Relaxed structures: CaPd2

In CaPd2, every Ca atom was replaced by Sr or Ba. Each began in the structure of CaPd2, and the atoms and the lattice relaxed within its symmetry.

CaPd2 (Fd-3m), relaxed in RPBE (GPAW):
{"group": "Fd-3m", "origin": 2, "cell": {"a": 7.835}, "sites": [["Ca", "8b", 0.125, 0.125, 0.625], ["Pd", "16c", 0, 0, 0]]}

SrPd2 (Fd-3m), relaxed in RPBE (GPAW):
{"group": "Fd-3m", "origin": 2, "cell": {"a": 8.041}, "sites": [["Pd", "16c", 0, 0, 0], ["Sr", "8b", 0.125, 0.125, 0.625]]}

BaPd2 (Fd-3m), relaxed in RPBE (GPAW):
{"group": "Fd-3m", "origin": 2, "cell": {"a": 8.226}, "sites": [["Ba", "8b", 0.125, 0.125, 0.625], ["Pd", "16c", 0, 0, 0]]}

BaPd2 (Fd-3m), relaxed in PBE (SIESTA):
{"group": "Fd-3m", "origin": 2, "cell": {"a": 8.089}, "sites": [["Ba", "8b", 0.125, 0.125, 0.625], ["Pd", "16c", 0, 0, 0]]}

BaPd2 (Fd-3m), held on the lattice of CaPd2, relaxed in PBEsol (VASP):
{"group": "Fd-3m", "origin": 2, "cell": {"a": 7.607}, "sites": [["Ba", "8b", 0.125, 0.125, 0.625], ["Pd", "16c", 0, 0, 0]]}

BaPd2 (Fd-3m), held on the lattice of CaPd2, relaxed in RPBE (GPAW):
{"group": "Fd-3m", "origin": 2, "cell": {"a": 7.835}, "sites": [["Ba", "8b", 0.125, 0.125, 0.625], ["Pd", "16c", 0, 0, 0]]}

BaPd2 (Fd-3m), held on the lattice of CaPd2, relaxed in r2SCAN (VASP):
{"group": "Fd-3m", "origin": 2, "cell": {"a": 7.679}, "sites": [["Ba", "8b", 0.125, 0.125, 0.625], ["Pd", "16c", 0, 0, 0]]}

BaPd2 (Fd-3m), held on the lattice of CaPd2, relaxed in PBE (SIESTA):
{"group": "Fd-3m", "origin": 2, "cell": {"a": 7.734}, "sites": [["Ba", "8b", 0.125, 0.125, 0.625], ["Pd", "16c", 0, 0, 0]]}
